Relaxed structures: MgCd3Zn4O8

The amount of Ni in MgCd3Zn4O8 was varied, by putting it in place of one Zn atom (site 2 of 2) in cells of 32 and 16 atoms. In each cell the atoms and the lattice relaxed.

Ni substituting for Zn (site 2 of 2) in MgCd3Zn4O8 (P3m1), 12.5% Ni, spin-polarized, relaxed in PBEsol (VASP):
{"group": "P3m1", "cell": {"a": 6.721, "c": 10.925}, "sites": [["Cd", "3d", 0.0038, 0.5019, 0.5017], ["Cd", "3d", 0.0067, 0.5033, 0.0039], ["Mg", "1a", 0, 0, 0.5007], ["Mg", "1a", 0, 0, 0.9991], ["Ni", "1c", "2/3", "1/3", 0.2471], ["O", "1a", 0, 0, 0.1831], ["O", "1a", 0, 0, 0.6837], ["O", "1c", "2/3", "1/3", 0.4179], ["O", "1c", "2/3", "1/3", 0.9279], ["O", "3d", 0.0017, 0.5008, 0.7031], ["O", "3d", 0.1531, 0.3062, 0.4302], ["O", "3d", 0.1535, 0.3071, 0.9296], ["O", "3d", 0.5011, 0.0022, 0.2068], ["Zn", "1c", "2/3", "1/3", 0.7508], ["Zn", "3d", 0.1622, 0.3244, 0.2514], ["Zn", "3d", 0.1629, 0.3257, 0.7506]]}

Ni substituting for Zn (site 2 of 2) in MgCd3Zn4O8 (P3m1), 25% Ni, spin-polarized, relaxed in PBEsol (VASP):
{"group": "P3m1", "cell": {"a": 6.715, "c": 5.454}, "sites": [["Cd", "3d", 0.0036, 0.5018, 0.9943], ["Mg", "1a", 0, 0, 0.9989], ["Ni", "1c", "2/3", "1/3", 0.506], ["O", "1a", 0, 0, 0.6319], ["O", "1c", "2/3", "1/3", 0.1633], ["O", "3d", 0.1534, 0.3069, 0.1389], ["O", "3d", 0.5012, 0.0023, 0.5887], ["Zn", "3d", 0.1625, 0.3251, 0.4972]]}
